Relaxed structures: K2Mo3As3

In K2Mo3As3, one Mo atom in 12 (site 2 of 2) was replaced by V, Ta or W. All runs used one cell of 32 atoms, in which the atoms and the lattice relaxed.

K2Mo3As3 (P-6m2), relaxed in r2SCAN:
{"group": "P-6m2", "cell": {"a": 10.179, "c": 4.436}, "sites": [["As", "3j", 0.011, 0.5055, 0], ["As", "3k", 0.3196, 0.1598, 0.5], ["K", "1a", 0, 0, 0], ["K", "3k", 0.2047, 0.4094, 0.5], ["Mo", "3j", 0.4808, 0.2404, 0], ["Mo", "3k", 0.5783, 0.1567, 0.5]]}

K2Mo3As3 (P-6m2), relaxed in PBEsol:
{"group": "P-6m2", "cell": {"a": 10.072, "c": 4.418}, "sites": [["As", "3j", 0.5062, 0.0123, 0], ["As", "3k", 0.1595, 0.319, 0.5], ["K", "1a", 0, 0, 0], ["K", "3k", 0.4091, 0.2046, 0.5], ["Mo", "3j", 0.2401, 0.4803, 0], ["Mo", "3k", 0.1545, 0.5772, 0.5]]}

K2Mo3As3 (P-6m2), relaxed in HSE06:
{"group": "P-6m2", "cell": {"a": 10.199, "c": 4.413}, "sites": [["As", "3j", 0.0078, 0.5039, 0], ["As", "3k", 0.3225, 0.1612, 0.5], ["K", "1a", 0, 0, 0], ["K", "3k", 0.2047, 0.4095, 0.5], ["Mo", "3j", 0.4814, 0.2407, 0], ["Mo", "3k", 0.5792, 0.1585, 0.5]]}

K2Mo3As3 (P-6m2), relaxed in HSE12s:
{"group": "P-6m2", "cell": {"a": 10.194, "c": 4.403}, "sites": [["As", "3j", 0.0073, 0.5037, 0], ["As", "3k", 0.3228, 0.1614, 0.5], ["K", "1a", 0, 0, 0], ["K", "3k", 0.2049, 0.4097, 0.5], ["Mo", "3j", 0.4816, 0.2408, 0], ["Mo", "3k", 0.5797, 0.1593, 0.5]]}

V substituting for Mo (site 2 of 2) in K2Mo3As3 (P-6m2), 1 in 12, relaxed in r2SCAN:
{"group": "Amm2", "cell": {"a": 8.866, "b": 10.116, "c": 17.746}, "sites": [["As", "2a", 0, 0, 0.1598], ["As", "2b", 0.5, 0, 0.1593], ["As", "4c", 0.2553, 0, 0.5057], ["As", "4d", 0, 0.2403, 0.9193], ["As", "4e", 0.5, 0.2494, 0.9193], ["As", "8f", 0.2512, 0.2402, 0.7478], ["K", "2a", 0, 0, 0.796], ["K", "2b", 0.5, 0, 0.7982], ["K", "4c", 0.2461, 0, 0.9962], ["K", "4d", 0, 0.1933, 0.6026], ["K", "4e", 0.5, 0.1947, 0.6054], ["Mo", "2a", 0, 0, 0.4242], ["Mo", "4c", 0.2488, 0, 0.2365], ["Mo", "4d", 0, 0.132, 0.2891], ["Mo", "4e", 0.5, 0.1296, 0.289], ["Mo", "8f", 0.2508, 0.1311, 0.3772], ["V", "2b", 0.5, 0, 0.4363]]}

V substituting for Mo (site 2 of 2) in K2Mo3As3 (P-6m2), 1 in 12, relaxed in PBEsol:
{"group": "Amm2", "cell": {"a": 8.818, "b": 10.019, "c": 17.549}, "sites": [["As", "2a", 0, 0, 0.1596], ["As", "2b", 0.5, 0, 0.1589], ["As", "4c", 0.2551, 0, 0.5062], ["As", "4d", 0, 0.2398, 0.9199], ["As", "4e", 0.5, 0.2467, 0.9192], ["As", "8f", 0.2507, 0.2398, 0.7475], ["K", "2a", 0, 0, 0.7962], ["K", "2b", 0.5, 0, 0.7974], ["K", "4c", 0.2477, 0, 0.9966], ["K", "4d", 0, 0.1932, 0.6029], ["K", "4e", 0.5, 0.1945, 0.6045], ["Mo", "2a", 0, 0, 0.4264], ["Mo", "4c", 0.249, 0, 0.2364], ["Mo", "4d", 0, 0.1332, 0.289], ["Mo", "4e", 0.5, 0.1311, 0.2886], ["Mo", "8f", 0.2509, 0.1328, 0.3781], ["V", "2b", 0.5, 0, 0.433]]}

V substituting for Mo (site 2 of 2) in K2Mo3As3 (P-6m2), 1 in 12, relaxed in HSE06:
{"group": "Amm2", "cell": {"a": 8.829, "b": 10.138, "c": 17.806}, "sites": [["As", "2a", 0, 0, 0.1612], ["As", "2b", 0.5, 0, 0.1615], ["As", "4c", 0.2452, 0, 0.5039], ["As", "4d", 0, 0.2474, 0.419], ["As", "4e", 0.5, 0.2422, 0.9181], ["As", "8f", 0.2482, 0.2423, 0.7486], ["K", "2a", 0, 0, 0.7987], ["K", "2b", 0.5, 0, 0.7958], ["K", "4c", 0.2559, 0, 0.996], ["K", "4d", 0, 0.1954, 0.606], ["K", "4e", 0.5, 0.194, 0.6022], ["Mo", "2b", 0.5, 0, 0.4219], ["Mo", "4c", 0.2515, 0, 0.2374], ["Mo", "4d", 0, 0.1289, 0.2894], ["Mo", "4e", 0.5, 0.131, 0.2894], ["Mo", "8f", 0.2487, 0.1297, 0.3766], ["V", "2a", 0, 0, 0.4378]]}

Ta substituting for Mo (site 2 of 2) in K2Mo3As3 (P-6m2), 1 in 12, relaxed in r2SCAN:
{"group": "Amm2", "cell": {"a": 8.912, "b": 10.153, "c": 17.807}, "sites": [["As", "2a", 0, 0, 0.1608], ["As", "2b", 0.5, 0, 0.1607], ["As", "4c", 0.2548, 0, 0.5075], ["As", "4d", 0, 0.2429, 0.9182], ["As", "4e", 0.5, 0.2406, 0.9187], ["As", "8f", 0.2488, 0.2413, 0.7475], ["K", "2a", 0, 0, 0.7957], ["K", "2b", 0.5, 0, 0.7955], ["K", "4c", 0.2538, 0, 0.9947], ["K", "4d", 0, 0.1991, 0.6065], ["K", "4e", 0.5, 0.196, 0.6028], ["Mo", "2b", 0.5, 0, 0.4232], ["Mo", "4c", 0.2503, 0, 0.2366], ["Mo", "4d", 0, 0.13, 0.2897], ["Mo", "4e", 0.5, 0.1317, 0.2889], ["Mo", "8f", 0.251, 0.1305, 0.3765], ["Ta", "2a", 0, 0, 0.4408]]}

Ta substituting for Mo (site 2 of 2) in K2Mo3As3 (P-6m2), 1 in 12, relaxed in PBEsol:
{"group": "Amm2", "cell": {"a": 8.867, "b": 10.057, "c": 17.596}, "sites": [["As", "2a", 0, 0, 0.1603], ["As", "2b", 0.5, 0, 0.1601], ["As", "4c", 0.2447, 0, 0.508], ["As", "4d", 0, 0.2402, 0.9194], ["As", "4e", 0.5, 0.2398, 0.9175], ["As", "8f", 0.2508, 0.241, 0.7473], ["K", "2a", 0, 0, 0.7959], ["K", "2b", 0.5, 0, 0.7943], ["K", "4c", 0.2478, 0, 0.9953], ["K", "4d", 0, 0.1956, 0.6032], ["K", "4e", 0.5, 0.1987, 0.6053], ["Mo", "2a", 0, 0, 0.4251], ["Mo", "4c", 0.2494, 0, 0.2367], ["Mo", "4d", 0, 0.1329, 0.2888], ["Mo", "4e", 0.5, 0.1315, 0.289], ["Mo", "8f", 0.2491, 0.1328, 0.3777], ["Ta", "2b", 0.5, 0, 0.4378]]}

W substituting for Mo (site 2 of 2) in K2Mo3As3 (P-6m2), 1 in 12, relaxed in r2SCAN:
{"group": "Amm2", "cell": {"a": 8.872, "b": 10.179, "c": 17.634}, "sites": [["As", "2a", 0, 0, 0.1598], ["As", "2b", 0.5, 0, 0.1603], ["As", "4c", 0.2482, 0, 0.5053], ["As", "4d", 0, 0.2389, 0.9198], ["As", "4e", 0.5, 0.2399, 0.9209], ["As", "8f", 0.2505, 0.2415, 0.747], ["K", "2a", 0, 0, 0.7948], ["K", "2b", 0.5, 0, 0.7962], ["K", "4c", 0.2501, 0, 0.0004], ["K", "4d", 0, 0.1933, 0.6022], ["K", "4e", 0.5, 0.1926, 0.6026], ["Mo", "2b", 0.5, 0, 0.4221], ["Mo", "4c", 0.25, 0, 0.2408], ["Mo", "4d", 0, 0.1334, 0.2887], ["Mo", "4e", 0.5, 0.1327, 0.2896], ["Mo", "8f", 0.2501, 0.14, 0.3796], ["W", "2a", 0, 0, 0.4201]]}

W substituting for Mo (site 2 of 2) in K2Mo3As3 (P-6m2), 1 in 12, relaxed in PBEsol:
{"group": "Amm2", "cell": {"a": 8.836, "b": 10.075, "c": 17.45}, "sites": [["As", "2a", 0, 0, 0.1595], ["As", "2b", 0.5, 0, 0.16], ["As", "4c", 0.2488, 0, 0.5063], ["As", "4d", 0, 0.2381, 0.9199], ["As", "4e", 0.5, 0.2395, 0.9209], ["As", "8f", 0.2505, 0.2407, 0.7467], ["K", "2a", 0, 0, 0.7947], ["K", "2b", 0.5, 0, 0.7962], ["K", "4c", 0.2501, 0, 0.0002], ["K", "4d", 0, 0.1936, 0.602], ["K", "4e", 0.5, 0.1929, 0.6025], ["Mo", "2b", 0.5, 0, 0.4233], ["Mo", "4c", 0.2501, 0, 0.2404], ["Mo", "4d", 0, 0.135, 0.2882], ["Mo", "4e", 0.5, 0.1343, 0.289], ["Mo", "8f", 0.2501, 0.14, 0.3798], ["W", "2a", 0, 0, 0.4214]]}
